Relaxed structures: SrRu2O6

In SrRu2O6, a fraction x of the Ru atoms was replaced by Fe. Every composition used one cell of 9 atoms with 2 of these sites, and the atoms and the lattice relaxed.

SrRu2O6 (P-31m), relaxed in PBEsol+U (SIESTA):
{"group": "P-31m", "cell": {"a": 5.261, "c": 5.068}, "sites": [["O", "6k", 0, 0.3844, 0.2975], ["Ru", "2d", "1/3", "2/3", 0.5], ["Sr", "1a", 0, 0, 0]]}

SrFeRuO6 (P312), spin-polarized, relaxed in PBEsol (VASP) (doubtful):
{"group": "P312", "cell": {"a": 5.049, "c": 5.234}, "sites": [["Fe", "1d", "1/3", "2/3", 0.5], ["O", "6l", 0.0097, 0.3886, 0.303], ["Ru", "1f", "2/3", "1/3", 0.5], ["Sr", "1a", 0, 0, 0]]}

SrFe2O6 (P-31m), spin-polarized, relaxed in PBEsol+U (SIESTA):
{"group": "P-31m", "cell": {"a": 4.913, "c": 5.351}, "sites": [["Fe", "2d", "1/3", "2/3", 0.5], ["O", "6k", 0, 0.3845, 0.3036], ["Sr", "1a", 0, 0, 0]]}
